Relaxed structures: In5P4Sb

Biaxial strain was applied to In5P4Sb in the (0001) plane. Positive strain is tensile. Indices refer to the conventional cell of the ordered crystal (R3m). On the cubic axes of the simpler crystal in which P and Sb aren't told apart, (0001) is of the type {111}. The atoms and the rest of the lattice relaxed, so that the only stress is the imposed one.

In5P4Sb (R3m), -1% biaxial strain in the (0001) plane, relaxed in PBEsol (VASP):
{"group": "R3m", "cell": {"a": 4.199, "c": 52.538}, "sites": [["In", "3a", 0, 0, 0.2022], ["In", "3a", 0, 0, 0.3946], ["In", "3a", 0, 0, 0.5998], ["In", "3a", 0, 0, 0.8046], ["In", "3a", 0, 0, 0.9974], ["P", "3a", 0, 0, 0.1536], ["P", "3a", 0, 0, 0.3465], ["P", "3a", 0, 0, 0.5513], ["P", "3a", 0, 0, 0.9489], ["Sb", "3a", 0, 0, 0.7512]]}

In5P4Sb (R3m), -2% biaxial strain in the (0001) plane, relaxed in PBEsol (VASP):
{"group": "R3m", "cell": {"a": 4.157, "c": 52.871}, "sites": [["In", "3a", 0, 0, 0.0028], ["In", "3a", 0, 0, 0.1955], ["In", "3a", 0, 0, 0.4004], ["In", "3a", 0, 0, 0.6057], ["In", "3a", 0, 0, 0.7979], ["P", "3a", 0, 0, 0.051], ["P", "3a", 0, 0, 0.4486], ["P", "3a", 0, 0, 0.6534], ["P", "3a", 0, 0, 0.8462], ["Sb", "3a", 0, 0, 0.2486]]}

In5P4Sb (R3m), -3% biaxial strain in the (0001) plane, relaxed in PBEsol (VASP):
{"group": "R3m", "cell": {"a": 4.114, "c": 53.302}, "sites": [["In", "3a", 0, 0, 0.0031], ["In", "3a", 0, 0, 0.1956], ["In", "3a", 0, 0, 0.4006], ["In", "3a", 0, 0, 0.606], ["In", "3a", 0, 0, 0.7981], ["P", "3a", 0, 0, 0.0508], ["P", "3a", 0, 0, 0.4483], ["P", "3a", 0, 0, 0.6533], ["P", "3a", 0, 0, 0.8459], ["Sb", "3a", 0, 0, 0.2483]]}

In5P4Sb (R3m), -3% biaxial strain in the (0001) plane, other dimensions held, relaxed in PBEsol (VASP):
{"group": "R3m", "cell": {"a": 4.114, "c": 52.214}, "sites": [["In", "3a", 0, 0, 0.0028], ["In", "3a", 0, 0, 0.1955], ["In", "3a", 0, 0, 0.4004], ["In", "3a", 0, 0, 0.6057], ["In", "3a", 0, 0, 0.7979], ["P", "3a", 0, 0, 0.051], ["P", "3a", 0, 0, 0.4486], ["P", "3a", 0, 0, 0.6534], ["P", "3a", 0, 0, 0.8462], ["Sb", "3a", 0, 0, 0.2484]]}
